Relaxed structures from a DFT study of Se on O's site in Y2O3 (Ia-3)

They can include metastable forms and reference structures, such as a clean host or a free molecule. Learned potentials proposed many of the starting structures, and made any amorphous part.

A periodic cell (O47SeY32), relaxed in r2SCAN:
80
Lattice="0 0 -10.6087 0 10.6087 0 10.6087 0 0" pbc="T T T"
Y 7.899 2.295 -10.561
Y 2.65 3.01 -10.577
Y 5.298 5.308 -10.597
Y 7.934 7.623 -10.59
Y 10.607 10.603 -10.587
Y 10.595 5.381 -10.545
O 3.827 1.375 -9.591
O 1.493 6.706 -9.561
O 9.121 9.226 -9.582
O 6.776 3.925 -9.531
O 4.283 9.075 -9.269
O 9.554 1.5 -9.229
O 1.014 3.825 -9.226
O 6.354 6.766 -9.211
O 6.665 1.025 -9.135
O 3.924 4.254 -9.099
O 9.218 6.363 -9.073
O 1.388 9.538 -9.127
Y 5.333 2.652 -8.321
Y 0.002 7.936 -8.31
Y 2.317 5.334 -7.964
Y 3.044 10.566 -8.003
Y 8.255 10.585 -7.988
Y 7.632 5.274 -7.922
Y 0.021 2.618 -7.594
Y 5.307 7.927 -7.617
O 1.436 0.998 -6.934
O 4.388 1.405 -6.762
O 3.941 6.332 -6.786
O 9.486 9.021 -6.754
O 6.67 9.527 -6.805
O 6.37 3.775 -6.651
O 9.259 4.223 -6.727
O 1.039 6.804 -6.656
O 9.088 1.296 -6.412
O 1.577 3.955 -6.427
O 6.808 6.656 -6.35
O 3.818 9.199 -6.357
Y 2.901 2.413 -5.528
Y 0.012 10.4 -5.522
Y 5.348 5.304 -5.285
Y 2.673 7.587 -5.297
Y 7.945 8.261 -5.304
Y 5.325 10.561 -5.298
Y 8.01 2.954 -5.243
Y 0.04 5.232 -5.229
O 3.864 3.938 -4.286
O 9.141 6.687 -4.262
O 1.515 9.231 -4.271
O 6.806 1.354 -4.243
Se 0.769 1.883 -4.131
O 3.929 1.052 -3.873
O 4.273 6.783 -3.912
O 6.366 9.089 -3.918
O 9.251 9.546 -3.878
O 9.459 3.918 -3.773
O 6.671 4.254 -3.784
O 1.394 6.345 -3.788
Y 5.308 2.638 -2.995
Y 0.006 7.963 -3.002
Y 7.657 10.606 -2.662
Y 2.323 0.005 -2.648
Y 2.995 5.278 -2.645
Y 8.259 5.369 -2.632
Y 5.297 7.955 -2.306
Y 10.473 2.813 -1.952
O 6.641 6.378 -1.462
O 3.919 9.574 -1.517
O 9.179 1.06 -1.406
O 6.337 1.484 -1.383
O 4.253 3.801 -1.373
O 1.371 4.353 -1.388
O 9.55 6.854 -1.358
O 1.053 9.141 -1.393
O 6.803 9.236 -1.052
O 1.465 1.409 -1.013
O 3.799 6.673 -1.043
O 8.995 4.043 -0.895
Y 2.648 8.297 -0.021
Y 5.303 10.604 -0.031

A periodic cell (O47SeY32, charge +2), relaxed in r2SCAN:
80
Lattice="0 0 -10.6087 0 10.6087 0 10.6087 0 0" pbc="T T T"
Y 7.916 2.276 -10.563
Y 2.697 3.006 -10.582
Y 7.954 7.606 -10.597
Y 2.666 8.293 -10.591
Y 0.001 10.556 -10.576
Y 0.011 5.357 -10.546
O 3.802 1.368 -9.558
O 1.489 6.718 -9.572
O 9.139 9.198 -9.592
O 6.807 3.918 -9.546
O 9.592 1.481 -9.242
O 1.037 3.791 -9.247
O 6.359 6.778 -9.225
O 4.256 9.116 -9.219
O 6.665 1.021 -9.139
O 3.955 4.26 -9.13
O 9.232 6.339 -9.079
O 1.376 9.588 -9.063
Y 5.331 2.649 -8.338
Y 0.002 7.937 -8.316
Y 2.382 5.363 -8.013
Y 8.226 10.54 -8.012
Y 7.631 5.287 -7.943
Y 3.016 10.587 -7.94
Y 0.02 2.628 -7.595
Y 5.308 7.939 -7.619
O 3.954 6.355 -6.765
O 6.657 9.524 -6.771
O 4.365 1.458 -6.731
O 6.333 3.785 -6.669
O 9.257 4.211 -6.73
O 1.062 6.84 -6.672
O 9.483 8.997 -6.719
O 1.424 1.051 -6.592
O 8.99 1.258 -6.479
O 1.653 4.016 -6.502
O 6.813 6.656 -6.357
O 3.807 9.223 -6.34
Y 2.923 2.483 -5.502
Y 10.49 10.388 -5.457
Y 7.888 2.902 -5.37
Y 0.093 5.354 -5.373
Y 5.359 5.342 -5.27
Y 2.686 7.624 -5.287
Y 7.911 8.233 -5.279
Y 5.299 10.559 -5.285
Se 0.266 2.396 -4.493
O 9.141 6.597 -4.26
O 1.47 9.304 -4.258
O 6.761 1.346 -4.249
O 3.894 3.976 -4.25
O 3.8 1.121 -3.868
O 4.276 6.811 -3.903
O 6.342 9.095 -3.904
O 9.664 3.655 -3.792
O 6.773 4.215 -3.817
O 1.393 6.351 -3.816
O 9.221 9.519 -3.833
Y 5.316 2.652 -2.98
Y 0.005 7.937 -2.981
Y 3.008 5.311 -2.631
Y 8.284 5.327 -2.601
Y 2.37 10.545 -2.612
Y 7.618 10.592 -2.64
Y 5.315 7.945 -2.288
Y 10.563 2.706 -1.852
O 6.699 6.336 -1.507
O 3.926 9.566 -1.51
O 9.207 1.012 -1.421
O 6.335 1.474 -1.377
O 4.276 3.814 -1.378
O 1.396 4.316 -1.41
O 9.563 6.805 -1.367
O 1.072 9.094 -1.369
O 1.524 1.357 -1.092
O 3.828 6.685 -1.018
O 6.794 9.221 -1.026
O 9.06 3.977 -0.942
Y 5.328 5.296 0
Y 5.296 10.6 0.001

A periodic cell (O47SeY32, charge +4), relaxed in r2SCAN:
80
Lattice="0 0 -10.6087 0 10.6087 0 10.6087 0 0" pbc="T T T"
Y 7.931 2.355 -10.57
Y 2.717 3.037 -10.568
Y 5.329 5.323 -10.587
Y 7.961 7.615 -10.592
Y 2.698 8.28 -10.577
Y 0.065 10.602 -10.577
Y 5.335 10.606 -10.559
Y 0.026 5.355 -10.523
O 3.852 1.396 -9.596
O 6.844 3.927 -9.569
O 9.135 9.269 -9.607
O 1.528 6.7 -9.541
O 9.571 1.497 -9.237
O 1.065 3.81 -9.194
O 6.366 6.798 -9.213
O 4.278 9.125 -9.232
O 6.724 1.059 -9.115
O 3.956 4.278 -9.087
O 9.231 6.343 -9.095
O 1.363 9.623 -9.056
Y 0.001 7.904 -8.368
Y 5.352 2.683 -8.319
Y 3.073 0.022 -8.019
Y 8.282 10.574 -7.988
Y 2.346 5.335 -7.943
Y 7.628 5.305 -7.937
Y 0.035 2.688 -7.588
Y 5.297 7.941 -7.629
O 1.498 1.114 -6.764
O 3.955 6.341 -6.763
O 9.497 8.991 -6.777
O 6.65 9.582 -6.802
O 4.334 1.507 -6.732
O 6.357 3.813 -6.664
O 9.215 4.199 -6.748
O 1.05 6.873 -6.659
O 3.731 9.234 -6.371
O 1.489 3.978 -6.334
O 6.819 6.696 -6.346
O 9.313 1.201 -6.125
Y 0.349 10.184 -5.792
Y 2.856 2.45 -5.485
Y 7.895 8.282 -5.354
Y 7.895 2.983 -5.271
Y 5.358 5.338 -5.281
Y -0.001 5.356 -5.322
Y 2.719 7.566 -5.283
Y 5.226 10.574 -5.329
O 6.577 1.386 -4.289
O 3.85 3.984 -4.262
O 9.134 6.781 -4.207
O 1.529 9.249 -4.216
Se 9.597 1.011 -3.853
O 3.69 1.14 -3.877
O 9.704 3.752 -3.899
O 4.307 6.812 -3.903
O 6.345 9.114 -3.932
O 9.312 9.81 -3.943
O 6.747 4.243 -3.797
O 1.388 6.353 -3.779
Y 5.252 2.698 -2.991
Y 0.076 7.906 -2.933
Y 7.348 0.004 -2.641
Y 8.318 5.339 -2.627
Y 3.056 5.36 -2.623
Y 2.401 10.525 -2.563
Y 5.336 7.917 -2.279
Y 0.111 2.942 -2.117
O 9.383 0.971 -1.859
O 6.726 6.337 -1.481
O 3.978 9.579 -1.49
O 6.365 1.509 -1.369
O 4.28 3.847 -1.362
O 1.46 4.406 -1.387
O 9.597 6.802 -1.349
O 1.08 9.112 -1.328
O 1.514 1.441 -1.168
O 9.179 3.922 -0.999
O 3.859 6.714 -1.015
O 6.798 9.231 -1.03

A periodic cell (O47SeY32, charge -2), relaxed in r2SCAN:
80
Lattice="0 0 -10.6087 0 10.6087 0 10.6087 0 0" pbc="T T T"
Y 0.013 0.001 -10.567
Y 5.312 0.022 -10.607
Y 2.659 3.031 -10.594
Y 7.953 7.638 -10.591
Y 7.867 2.303 -10.514
Y 0.022 5.378 -10.521
O 3.82 1.405 -9.597
O 1.524 6.691 -9.556
O 9.138 9.227 -9.567
O 6.756 3.95 -9.529
O 3.909 4.379 -9.304
O 4.289 9.09 -9.269
O 9.549 1.5 -9.218
O 1.016 3.803 -9.215
O 6.374 6.792 -9.237
O 6.66 1.015 -9.11
O 9.24 6.371 -9.071
O 1.403 9.534 -9.122
Y 0.053 7.911 -8.293
Y 5.186 2.8 -8.225
Y 3.069 10.581 -7.99
Y 8.253 10.593 -7.976
Y 2.433 5.186 -7.856
Y 7.65 5.276 -7.925
Y 0.02 2.631 -7.574
Y 5.323 7.946 -7.627
O 1.435 0.99 -6.949
O 4.463 1.287 -6.768
O 3.933 6.461 -6.817
O 6.701 9.511 -6.787
O 6.519 3.746 -6.668
O 9.262 4.251 -6.726
O 9.517 9.021 -6.739
O 1.043 6.798 -6.628
O 9.103 1.295 -6.392
O 1.412 3.957 -6.353
O 6.798 6.643 -6.375
O 3.82 9.209 -6.336
Y 2.984 2.506 -5.65
Y 0.026 10.433 -5.5
Y 5.231 5.176 -5.429
Y 2.678 7.599 -5.297
Y 7.943 8.241 -5.308
Y 5.332 10.553 -5.284
Y 8.028 2.961 -5.232
Y 0.027 5.252 -5.221
O 1.52 9.238 -4.254
O 6.838 1.341 -4.234
O 3.836 3.915 -4.186
O 9.126 6.703 -4.236
Se 0.873 1.889 -4.111
O 4.259 6.772 -3.932
O 6.394 9.076 -3.908
O 9.258 9.556 -3.865
O 3.983 1.015 -3.841
O 6.667 4.24 -3.807
O 1.384 6.361 -3.766
O 9.464 3.933 -3.746
Y 5.312 2.637 -3.001
Y 0.01 7.97 -2.988
Y 2.34 0.027 -2.652
Y 3 5.28 -2.651
Y 8.239 5.37 -2.642
Y 7.664 10.606 -2.648
Y 5.29 7.96 -2.33
Y 10.455 2.808 -1.956
O 6.664 6.423 -1.498
O 3.925 9.582 -1.506
O 9.175 1.056 -1.379
O 6.346 1.491 -1.37
O 4.275 3.8 -1.398
O 1.364 4.35 -1.391
O 9.566 6.852 -1.351
O 1.061 9.145 -1.382
O 3.813 6.695 -1.071
O 1.461 1.403 -0.998
O 6.808 9.248 -1.042
O 8.984 4.045 -0.881
Y 5.326 5.32 -0.04
Y 2.66 8.283 -0.006

A periodic cell (O47SeY32, charge -1, atomic moments summing to 0.6 μB), relaxed in r2SCAN:
80
Lattice="0 0 -10.6087 0 10.6087 0 10.6087 0 0" pbc="T T T"
Y 2.651 3.022 -10.602
Y 7.939 7.63 -10.592
Y 10.607 10.606 -10.579
Y 7.871 2.302 -10.537
Y 10.607 5.378 -10.535
O 3.805 1.394 -9.591
O 1.511 6.69 -9.553
O 9.121 9.228 -9.575
O 6.755 3.94 -9.529
O 4.284 9.083 -9.274
O 9.541 1.502 -9.229
O 1.013 3.805 -9.228
O 3.909 4.323 -9.232
O 6.361 6.782 -9.225
O 6.644 1.035 -9.114
O 9.224 6.365 -9.074
O 1.388 9.531 -9.129
Y 5.243 2.737 -8.267
Y 0.023 7.92 -8.303
Y 3.053 10.563 -7.998
Y 8.245 10.595 -7.983
Y 2.366 5.257 -7.916
Y 7.636 5.275 -7.923
Y 0.008 2.628 -7.586
Y 5.308 7.932 -7.623
O 1.437 1.007 -6.956
O 4.441 1.305 -6.778
O 3.926 6.402 -6.808
O 6.682 9.512 -6.802
O 6.461 3.753 -6.662
O 9.253 4.241 -6.727
O 9.501 9.024 -6.75
O 1.037 6.8 -6.645
O 9.089 1.297 -6.403
O 1.461 3.965 -6.397
O 6.789 6.643 -6.357
O 3.813 9.196 -6.347
Y 2.975 2.486 -5.635
Y 0.016 10.426 -5.516
Y 5.266 5.218 -5.377
Y 2.671 7.591 -5.296
Y 7.94 8.252 -5.311
Y 5.327 10.547 -5.291
Y 8.014 2.959 -5.236
Y 0.026 5.243 -5.224
O 1.512 9.239 -4.27
O 6.819 1.346 -4.24
O 3.836 3.928 -4.22
O 9.125 6.701 -4.249
Se 0.839 1.902 -4.13
O 3.948 1.041 -3.879
O 4.267 6.77 -3.93
O 6.38 9.076 -3.911
O 9.251 9.559 -3.877
O 9.448 3.933 -3.755
O 6.655 4.254 -3.803
O 1.384 6.355 -3.777
Y 5.302 2.637 -3.004
Y 0.004 7.971 -3
Y 2.331 0.021 -2.658
Y 7.652 10.605 -2.656
Y 2.992 5.281 -2.648
Y 8.239 5.375 -2.64
Y 5.285 7.959 -2.32
Y 10.449 2.812 -1.963
O 6.648 6.405 -1.484
O 3.917 9.585 -1.515
O 9.168 1.058 -1.395
O 6.333 1.49 -1.379
O 4.262 3.802 -1.392
O 1.356 4.352 -1.395
O 9.556 6.854 -1.357
O 1.05 9.146 -1.391
O 3.801 6.688 -1.06
O 1.452 1.406 -1.016
O 6.796 9.245 -1.042
O 8.98 4.047 -0.887
Y 5.297 0.018 -0.016
Y 5.306 5.317 -0.019
Y 2.649 8.292 -0.018

A periodic cell (O47SeY32, charge +1, atomic moments summing to 0.8 μB), relaxed in r2SCAN:
80
Lattice="0 0 -10.6087 0 10.6087 0 10.6087 0 0" pbc="T T T"
Y 7.888 2.286 -10.559
Y 2.678 3.019 -10.576
Y 5.31 5.308 -10.606
Y 7.94 7.622 -10.596
Y 10.596 10.576 -10.576
Y 0.001 5.389 -10.539
O 3.82 1.377 -9.585
O 1.498 6.715 -9.557
O 9.119 9.217 -9.576
O 6.781 3.924 -9.536
O 4.273 9.086 -9.267
O 9.56 1.496 -9.236
O 1.024 3.817 -9.237
O 6.358 6.772 -9.225
O 6.658 1.022 -9.138
O 3.936 4.262 -9.11
O 9.224 6.363 -9.075
O 1.381 9.548 -9.115
Y 5.332 2.654 -8.325
Y 0.001 7.938 -8.306
Y 2.34 5.345 -7.979
Y 3.031 10.573 -7.993
Y 8.24 10.575 -7.994
Y 7.634 5.28 -7.935
Y 0.02 2.623 -7.605
Y 5.307 7.933 -7.628
O 1.435 1.009 -6.857
O 4.376 1.426 -6.755
O 3.943 6.345 -6.779
O 6.662 9.53 -6.793
O 6.365 3.778 -6.657
O 9.26 4.219 -6.729
O 1.044 6.813 -6.656
O 9.484 9.022 -6.741
O 9.064 1.29 -6.431
O 1.59 3.973 -6.449
O 6.809 6.659 -6.362
O 3.813 9.209 -6.362
Y 2.901 2.44 -5.534
Y 10.575 10.408 -5.51
Y 7.968 2.932 -5.295
Y 0.062 5.282 -5.286
Y 5.354 5.321 -5.286
Y 2.679 7.61 -5.296
Y 7.928 8.253 -5.298
Y 5.306 10.559 -5.302
O 6.773 1.351 -4.253
O 3.874 3.953 -4.285
O 9.134 6.644 -4.26
O 1.5 9.293 -4.268
Se 0.565 2.106 -4.237
O 3.84 1.088 -3.885
O 4.273 6.795 -3.916
O 6.353 9.096 -3.919
O 9.239 9.539 -3.872
O 9.554 3.805 -3.782
O 6.719 4.238 -3.799
O 1.393 6.367 -3.8
Y 5.304 2.647 -3
Y -0.001 7.961 -2.997
Y 7.64 10.604 -2.659
Y 2.996 5.294 -2.645
Y 8.274 5.343 -2.615
Y 2.328 10.603 -2.62
Y 5.304 7.952 -2.307
Y 10.506 2.773 -1.851
O 6.672 6.358 -1.492
O 3.908 9.582 -1.532
O 9.178 1.036 -1.4
O 6.328 1.482 -1.39
O 4.262 3.811 -1.383
O 1.385 4.352 -1.384
O 9.555 6.84 -1.365
O 1.052 9.129 -1.388
O 6.793 9.231 -1.05
O 1.482 1.393 -1.035
O 3.813 6.682 -1.043
O 9.009 4.03 -0.895
Y 2.651 8.295 -0.014
Y 5.295 10.605 -0.027

A periodic cell (O47SeY32, charge +3, atomic moments summing to 0.8 μB), relaxed in r2SCAN:
80
Lattice="0 0 -10.6087 0 10.6087 0 10.6087 0 0" pbc="T T T"
Y 7.926 2.279 -10.576
Y 2.692 3.002 -10.597
Y 0.008 5.343 -10.564
Y 7.945 7.61 -10.599
Y 2.674 8.291 -10.583
Y 0.007 10.567 -10.587
Y 5.313 10.596 -10.602
O 3.796 1.365 -9.566
O 6.806 3.919 -9.568
O 1.497 6.704 -9.572
O 9.128 9.213 -9.59
O 9.581 1.474 -9.214
O 1.049 3.802 -9.223
O 6.345 6.793 -9.232
O 4.248 9.133 -9.204
O 6.682 1.021 -9.131
O 3.938 4.262 -9.132
O 9.229 6.334 -9.097
O 1.367 9.606 -9.051
Y 5.325 2.653 -8.365
Y 10.605 7.935 -8.347
Y 7.607 5.304 -7.967
Y 2.373 5.36 -8.007
Y 8.24 10.537 -8.008
Y 3.018 10.587 -7.946
Y 10.603 2.664 -7.634
Y 5.304 7.945 -7.619
O 9.22 4.223 -6.764
O 3.945 6.355 -6.77
O 6.663 9.533 -6.772
O 4.378 1.45 -6.743
O 6.291 3.801 -6.688
O 1.061 6.862 -6.691
O 9.489 8.979 -6.724
O 1.392 1.121 -6.504
O 9.024 1.236 -6.386
O 1.634 4.028 -6.411
O 6.807 6.663 -6.357
O 3.799 9.23 -6.339
Y 2.992 2.451 -5.477
Y 7.811 2.936 -5.388
Y 0.026 5.446 -5.41
Y 10.54 10.297 -5.45
Y 5.345 5.36 -5.272
Y 2.693 7.618 -5.287
Y 7.895 8.238 -5.277
Y 5.305 10.548 -5.283
Se 0.185 2.462 -4.749
O 6.751 1.356 -4.254
O 3.9 3.977 -4.236
O 9.117 6.613 -4.245
O 1.49 9.28 -4.238
O 3.801 1.119 -3.859
O 9.665 3.636 -3.853
O 4.268 6.816 -3.902
O 6.345 9.098 -3.903
O 6.772 4.217 -3.825
O 1.368 6.343 -3.832
O 9.241 9.526 -3.833
Y 5.321 2.656 -2.96
Y 0.006 7.929 -2.952
Y 3.001 5.321 -2.634
Y 8.27 5.333 -2.597
Y 2.399 10.514 -2.596
Y 7.619 10.594 -2.643
Y 5.318 7.944 -2.284
Y 10.574 2.691 -1.961
O 6.695 6.333 -1.505
O 3.942 9.558 -1.491
O 9.228 1.023 -1.444
O 6.347 1.475 -1.373
O 4.266 3.818 -1.375
O 1.384 4.29 -1.436
O 9.558 6.793 -1.361
O 1.074 9.091 -1.352
O 1.52 1.36 -1.139
O 9.094 3.945 -0.991
O 3.819 6.688 -1.024
O 6.802 9.225 -1.034
Y 5.312 5.305 -0.001

A periodic cell (O47SeY32, charge +6), relaxed in r2SCAN:
80
Lattice="0 0 -10.6087 0 10.6087 0 10.6087 0 0" pbc="T T T"
Y 7.878 2.383 -10.566
Y 7.982 7.661 -10.607
Y 5.326 0.006 -10.539
Y 0.002 5.322 -10.519
Y 2.826 8.203 -10.448
Y 0.081 0.154 -10.287
O 3.768 1.37 -9.624
O 6.824 3.95 -9.582
O 1.5 6.695 -9.566
O 9.183 9.332 -9.57
O 9.515 1.59 -9.23
O 1.07 3.782 -9.245
O 6.373 6.829 -9.243
O 4.297 9.12 -9.185
O 6.672 1.078 -9.123
O 3.937 4.283 -9.148
O 9.234 6.389 -9.114
O 1.436 9.568 -9.14
Y 5.323 2.717 -8.33
Y 0.004 7.922 -8.326
Y 3.059 0.016 -7.963
Y 8.227 0.018 -7.966
Y 2.35 5.327 -7.97
Y 7.628 5.322 -7.968
Y 0.013 2.718 -7.6
Y 5.321 7.93 -7.615
O 4.33 1.509 -6.761
O 9.235 4.254 -6.814
O 3.935 6.363 -6.785
O 6.674 9.561 -6.807
O 1.455 1.093 -6.729
O 6.364 3.818 -6.697
O 1.064 6.857 -6.69
O 9.518 9.047 -6.696
O 1.512 3.961 -6.376
O 6.821 6.692 -6.36
O 9.195 1.306 -6.323
O 3.781 9.267 -6.321
Y 0.083 10.447 -5.671
Y 2.886 2.479 -5.523
Y 5.321 0.012 -5.384
Y 0.013 5.319 -5.403
Y 7.87 8.243 -5.361
Y 7.968 2.976 -5.332
Y 5.351 5.329 -5.319
Y 2.716 7.598 -5.335
O 6.741 1.393 -4.283
O 3.869 3.974 -4.285
O 9.13 6.728 -4.257
O 1.404 9.38 -4.104
O 9.684 3.775 -3.976
O 3.839 1.164 -3.915
O 1.433 6.304 -3.868
O 4.292 6.826 -3.929
O 6.349 9.129 -3.942
O 6.748 4.269 -3.841
O 9.297 9.713 -3.634
Y 5.331 2.747 -3.019
Y 0.033 7.663 -3.033
Y 7.319 0.014 -2.655
Se 10.422 0.077 -2.733
Y 3.071 5.335 -2.663
Y 8.273 5.315 -2.658
Y 2.654 10.604 -2.647
Y 5.343 7.892 -2.298
Y 0.055 2.996 -2.247
O 9.305 0.906 -1.688
O 0.403 9.519 -1.629
O 1.425 4.389 -1.454
O 6.742 6.359 -1.493
O 6.339 1.508 -1.375
O 4.292 3.84 -1.396
O 9.632 6.772 -1.368
O 3.887 9.486 -1.413
O 1.435 1.379 -1.348
O 9.146 3.889 -1.062
O 3.859 6.692 -1.029
O 6.755 9.243 -1.033
Y 2.72 3.052 -0.004
Y 5.346 5.33 0

A periodic cell (O47SeY32, charge +5, atomic moments summing to 0.8 μB), relaxed in r2SCAN:
80
Lattice="0 0 -10.6087 0 10.6087 0 10.6087 0 0" pbc="T T T"
Y 0.026 0.024 -10.551
Y 5.343 0.01 -10.589
Y 0.018 5.313 -10.594
Y 5.322 5.315 -10.6
Y 2.7 8.266 -10.554
Y 7.952 2.315 -10.546
O 3.857 1.433 -9.642
O 6.817 3.936 -9.565
O 9.11 9.239 -9.602
O 1.487 6.693 -9.549
O 1.069 3.812 -9.211
O 6.335 6.815 -9.21
O 4.267 9.157 -9.211
O 6.702 1.043 -9.105
O 9.559 1.474 -9.088
O 3.925 4.294 -9.106
O 9.196 6.284 -9.15
O 1.315 9.636 -8.813
Y 10.519 7.843 -8.427
Y 5.351 2.709 -8.339
Y 3.146 0.107 -8.069
Y 7.609 5.299 -7.959
Y 2.365 5.359 -7.973
Y 8.262 10.526 -8.014
Y 0.08 2.737 -7.612
Y 5.293 7.943 -7.637
O 9.232 4.209 -6.757
O 3.951 6.366 -6.75
O 9.524 9.066 -6.76
O 6.607 9.582 -6.788
O 1.461 1.135 -6.707
O 4.348 1.534 -6.717
O 6.34 3.84 -6.668
O 1.04 7.087 -6.601
O 6.819 6.704 -6.355
O 1.521 4.044 -6.341
O 3.547 9.318 -6.304
Y 0.922 9.702 -6.218
O 9.196 1.22 -6.003
Y 2.86 2.459 -5.46
Y 7.901 8.293 -5.362
Y 7.858 3.108 -5.252
Y 5.358 5.341 -5.275
Y 0.004 5.391 -5.314
Y 5.258 10.601 -5.278
Y 2.797 7.501 -5.196
Se 9.846 0.8 -4.457
O 6.748 1.402 -4.266
O 3.858 3.983 -4.255
O 9.152 6.808 -4.21
O 1.514 9.234 -4.184
O 9.241 9.86 -3.99
O 3.749 1.133 -3.86
O 9.664 3.787 -3.936
O 4.346 6.78 -3.859
O 6.388 9.152 -3.907
O 6.725 4.283 -3.783
O 1.397 6.355 -3.764
Y 5.273 2.696 -2.973
Y 0.09 7.904 -2.918
Y 3.03 5.317 -2.598
Y 8.313 5.369 -2.623
Y 7.487 0.064 -2.55
Y 2.416 10.516 -2.546
Y 5.354 7.945 -2.273
Y 10.532 2.787 -2.157
O 9.237 1.027 -1.467
O 1.377 4.29 -1.471
O 6.714 6.348 -1.479
O 3.965 9.558 -1.465
O 6.34 1.521 -1.361
O 4.267 3.84 -1.371
O 9.594 6.809 -1.358
O 1.077 9.116 -1.269
O 1.477 1.406 -1.199
O 9.121 3.934 -1.018
O 3.83 6.71 -1.002
O 6.807 9.244 -1.02
Y 2.678 3.03 -0.023
Y 7.936 7.601 -0.003

A periodic cell (O47SeY32, charge +6), relaxed in r2SCAN:
80
Lattice="0 0 -10.6087 0 10.6087 0 10.6087 0 0" pbc="T T T"
Y 5.359 0 -10.6
Y 2.709 8.262 -10.593
Y 0.006 0.029 -10.536
Y 7.949 2.309 -10.547
O 3.883 1.448 -9.698
O 6.819 3.93 -9.581
O 1.481 6.711 -9.597
O 9.104 9.211 -9.628
O 1.078 3.856 -9.257
O 6.37 6.78 -9.25
O 9.201 6.253 -9.192
O 4.265 9.132 -9.206
O 6.693 1.031 -9.113
O 3.942 4.302 -9.131
O 9.546 1.434 -9.03
O 1.306 9.64 -8.8
Y 10.501 7.79 -8.436
Y 5.37 2.725 -8.344
Y 3.221 0.149 -8.106
Y 8.221 10.47 -8.059
Y 7.647 5.26 -7.97
Y 2.362 5.362 -8.01
Y 0.116 2.785 -7.667
Y 5.374 7.883 -7.722
O 1.576 1.274 -6.97
O 3.986 6.385 -6.821
O 9.493 9.032 -6.793
O 6.55 9.566 -6.803
O 4.402 1.514 -6.722
O 6.403 3.802 -6.676
O 9.257 4.191 -6.745
O 1.043 6.99 -6.67
Y 0.865 9.925 -6.525
O 6.851 6.69 -6.396
O 1.543 4.069 -6.336
O 3.207 9.46 -6.128
O 9.634 1.024 -5.748
Y 2.873 2.453 -5.496
Y 2.812 7.456 -5.355
Y 7.894 8.288 -5.366
Y 5.262 0.008 -5.252
Y 5.398 5.316 -5.314
Y 0.004 5.391 -5.31
Y 7.94 3.045 -5.247
O 6.789 1.376 -4.288
O 3.865 4.002 -4.303
O 0.988 10.45 -4.28
Se 10.046 0.609 -4.152
O 9.132 6.8 -4.215
O 9.671 3.808 -3.919
O 4.346 6.795 -3.939
O 6.374 9.155 -3.916
O 3.799 1.181 -3.836
O 6.761 4.258 -3.842
O 1.411 6.594 -3.797
O 9.216 9.762 -3.829
Y 5.301 2.727 -2.995
Y 10.575 7.925 -2.861
Y 8.304 5.337 -2.657
Y 3.017 5.353 -2.658
Y 7.447 0.053 -2.535
Y 2.489 0.08 -2.435
Y 5.343 7.933 -2.313
Y 10.508 2.801 -2.145
O 1.376 4.312 -1.537
O 6.707 6.34 -1.522
O 3.983 9.563 -1.471
O 9.219 1.012 -1.431
O 6.325 1.534 -1.362
O 4.26 3.873 -1.424
O 9.588 6.809 -1.38
O 1.107 9.183 -1.374
O 1.469 1.45 -1.127
O 9.106 3.94 -1.012
O 3.827 6.713 -1.043
O 6.793 9.22 -1.026
Y 2.702 3.071 -0.036
Y 0.03 5.314 -0.025
Y 5.332 5.301 -0.032
Y 7.926 7.58 -0.035

A periodic cell (O47SeY32, charge +5, atomic moments summing to 0.8 μB), relaxed in r2SCAN:
80
Lattice="0 0 -10.6087 0 10.6087 0 10.6087 0 0" pbc="T T T"
Y 0.018 0.03 -10.554
Y 5.337 0.007 -10.598
Y 7.944 2.313 -10.551
Y 0.011 5.31 -10.601
Y 2.699 8.257 -10.565
O 3.852 1.429 -9.643
O 6.813 3.933 -9.567
O 1.48 6.69 -9.553
O 9.103 9.24 -9.615
O 1.063 3.807 -9.22
O 9.189 6.28 -9.159
O 6.331 6.809 -9.217
O 4.257 9.156 -9.222
O 6.692 1.046 -9.114
O 9.549 1.476 -9.089
O 3.921 4.29 -9.117
O 1.296 9.641 -8.784
Y 10.509 7.841 -8.432
Y 5.345 2.709 -8.34
Y 3.139 0.108 -8.06
Y 7.609 5.298 -7.962
Y 2.366 5.352 -7.98
Y 8.252 10.521 -8.029
Y 0.085 2.732 -7.617
Y 5.285 7.947 -7.64
O 9.231 4.197 -6.76
O 3.941 6.364 -6.756
O 9.496 9.055 -6.777
O 6.604 9.584 -6.796
O 1.472 1.137 -6.71
O 4.352 1.531 -6.717
O 6.345 3.834 -6.672
O 1.028 7.118 -6.602
O 6.813 6.699 -6.361
O 1.519 4.046 -6.342
O 3.578 9.31 -6.316
Y 0.874 9.711 -6.228
O 9.245 1.197 -5.999
Y 2.866 2.458 -5.469
Y 7.891 8.285 -5.37
Y 7.862 3.098 -5.256
Y 5.351 5.337 -5.286
Y 10.605 5.386 -5.315
Y 5.263 10.596 -5.284
Y 2.788 7.519 -5.206
Se 9.827 0.806 -4.414
O 6.747 1.401 -4.273
O 3.858 3.98 -4.259
O 9.149 6.806 -4.218
O 1.513 9.243 -4.196
O 9.25 9.835 -3.984
O 3.754 1.133 -3.864
O 9.656 3.793 -3.932
O 4.338 6.777 -3.871
O 6.388 9.152 -3.912
O 6.726 4.275 -3.802
O 1.39 6.356 -3.776
Y 5.273 2.698 -2.979
Y 0.084 7.907 -2.928
Y 7.483 0.061 -2.556
Y 3.022 5.313 -2.611
Y 8.311 5.365 -2.634
Y 2.422 10.512 -2.552
Y 5.347 7.942 -2.288
Y 10.522 2.794 -2.155
O 9.234 1.024 -1.475
O 1.372 4.287 -1.477
O 6.708 6.349 -1.489
O 3.962 9.553 -1.475
O 6.338 1.516 -1.371
O 4.259 3.835 -1.378
O 9.588 6.807 -1.368
O 1.072 9.121 -1.272
O 1.469 1.403 -1.212
O 9.113 3.933 -1.02
O 3.825 6.704 -1.013
O 6.797 9.241 -1.031
Y 2.672 3.018 -0.026
Y 5.32 5.312 0.001
Y 7.926 7.6 -0.013
